Tetragonal TiZn2Al from first principles

TiZn2Al was built from NbZn2Al (P4/mmm) by replacing Nb by Ti.

Structure relaxed by r2SCAN in our DFT code. Relaxed separately: the hybrid HSE06 (our DFT code), PBEsol (our DFT code) and the hybrid HISS+SOC (our DFT code).

Computing times, on virtual CPUs of a shared AMD EPYC server
Method | k-points | One run
r2SCAN (our DFT code) | 10×10×10 | 27 s on 1 CPU
PBEsol (our DFT code) | 10×10×10 | 22 s on 1 CPU
OFR2 (VASP) | 10×10×10 | not given
r2SCAN+SOC (our DFT code) | 10×10×10 | 46 s on 1 CPU
HSE06 (our DFT code) | 8×8×8 | 46 s on 2 CPUs
HISS+SOC (our DFT code) | 8×8×8 | 79 s on 8 CPUs
RPA@r2SCAN (VASP) | n/a | not given
One run is the wall time to compute the 4-atom cell from scratch, at fixed geometry with those k-points, plus any analysis of its bands, orbitals and charges, which differs between methods. The RPA's time for a cell covers about twenty starts of its program, on the primitive cell and several k-meshes, which count as one run.

The Fermi velocity is from interpolated bands, which at times puts it 10 to 20% too low. HSE06 tends to make a metal's bands too wide and its moments too large, so a GGA is often nearer to measurement. HISS+SOC tends to make a metal's bands too wide and its moments too large, so a GGA is often nearer to measurement. HISS is a doubly range-separated hybrid on PBE, with exact exchange only at middle range. The density of states is a broadened average over interpolated bands, and can be 20% or more from the value at the Fermi level itself.

The crystal is tetragonal (P4/mmm). Its primitive cell in fractional coordinates:
a, b, c = 3.871, 3.871, 3.937 Å; α, β, γ = 90°, 90°, 90°
Al 0.5 0.5 0
Zn 0 0.5 0.5
Zn 0.5 0 0.5
Ti 0 0 0

Property | r2SCAN | HSE06 | PBEsol | HISS+SOC
Formation energy (eV/atom) | −0.359 | −0.325 | −0.346 | n/a
Volume per atom (Å³) | 14.75 | 15.02 | 14.52 | 14.83
Bulk modulus (GPa) | n/a | 109 | 116 | n/a
Density of states at E_F (states/eV per atom) | 0.36 | 0.30 | 0.38 | 0.29
Shear modulus (GPa) | n/a | 77 | 79 | n/a
Debye temperature from elasticity (K) | n/a | 492 | 495 | n/a
Highest phonon at Γ (cm⁻¹) | 353 | 345 | 349 | 358
Mean Fermi velocity (10⁵ m/s) | 5.5 | 6.5 | 5.1 | 6.9

It has no band gap in r2SCAN, and the states at the Fermi level are mainly Ti d. It has none in HSE06 or HISS+SOC either.

At 0 K, r2SCAN finds no imaginary vibration at the zone centre. The RPA's numerical error is about 5 meV per atom in a crystal with a clear gap and 15 in one without, or at times three times that, so it doesn't resolve smaller differences. In RPA@r2SCAN (VASP), at the r2SCAN geometry, this crystal's formation energy from the elements is −0.318 eV/atom.